Relaxed structures: Mo2Si3Ge

Films of Mo2Si3Ge with (010) faces were cut to different thicknesses. Each has the bulk's composition, and bare surfaces. Indices refer to the conventional cell of the ordered crystal (Amm2). On the tetragonal axes of the simpler crystal in which Ge and Si aren't told apart, (010) is of the type {110}. The in-plane lattice was held at the bulk's, and all atoms relaxed.

Mo2Si3Ge (Amm2), relaxed in r2SCAN (VASP):
{"group": "Amm2", "cell": {"a": 4.573, "b": 4.574, "c": 7.913}, "sites": [["Ge", "2a", 0, 0, 0.3344], ["Mo", "2a", 0, 0, 0.9996], ["Mo", "2b", 0.5, 0, 0.5037], ["Si", "2a", 0, 0, 0.6645], ["Si", "2b", 0.5, 0, 0.1614], ["Si", "2b", 0.5, 0, 0.8364]]}

The (010) surface of Mo2Si3Ge (Amm2), 4.6 Å film, relaxed in r2SCAN (VASP):
12
Lattice="7.9134 0 0 0 4.5731 0 0 0 15.278" pbc="T T F"
Ge 1.294 0 6.248
Si 6.56 0 6.505
Mo 7.858 2.287 6.495
Si 2.752 2.287 6.551
Mo 3.998 0 6.711
Si 5.234 2.287 6.651
Mo 0.041 0 8.567
Si 1.277 2.287 8.627
Si 6.709 2.287 8.727
Si 2.604 0 8.773
Mo 3.901 2.287 8.783
Ge 5.251 0 9.03

The (010) surface of Mo2Si3Ge (Amm2), 6.8 Å film, relaxed in r2SCAN (VASP):
18
Lattice="7.9134 0 0 0 4.5731 0 0 0 17.556" pbc="T T F"
Ge 1.267 0 6.336
Si 6.599 0 6.522
Si 5.262 2.287 6.547
Mo 3.971 0 6.579
Si 2.694 2.287 6.556
Mo 7.876 2.287 6.611
Mo 0.03 0 8.778
Si 2.655 0 8.778
Ge 5.272 0 8.778
Si 1.291 2.287 8.778
Mo 3.944 2.287 8.778
Si 6.648 2.287 8.778
Mo 7.876 2.287 10.945
Mo 3.971 0 10.977
Si 6.599 0 11.034
Si 2.694 2.287 11
Si 5.262 2.287 11.009
Ge 1.267 0 11.22

The (010) surface of Mo2Si3Ge (Amm2), 9.1 Å film, relaxed in r2SCAN (VASP):
24
Lattice="7.9134 0 0 0 4.5731 0 0 0 19.8339" pbc="T T F"
Ge 1.254 0 6.319
Si 6.585 0 6.517
Si 2.739 2.287 6.52
Mo 3.984 0 6.584
Si 5.249 2.287 6.57
Mo 7.857 2.287 6.58
Si 2.651 0 8.717
Si 1.301 2.287 8.723
Mo 0.018 0 8.755
Ge 5.274 0 8.797
Mo 3.933 2.287 8.814
Si 6.635 2.287 8.768
Ge 1.317 0 11.037
Mo 7.89 2.287 11.02
Mo 3.975 0 11.079
Si 6.607 0 11.117
Si 2.678 2.287 11.066
Si 5.258 2.287 11.111
Mo 0.028 0 13.25
Si 2.628 0 13.317
Si 1.293 2.287 13.264
Mo 3.9 2.287 13.254
Si 6.696 2.287 13.314
Ge 5.21 0 13.515
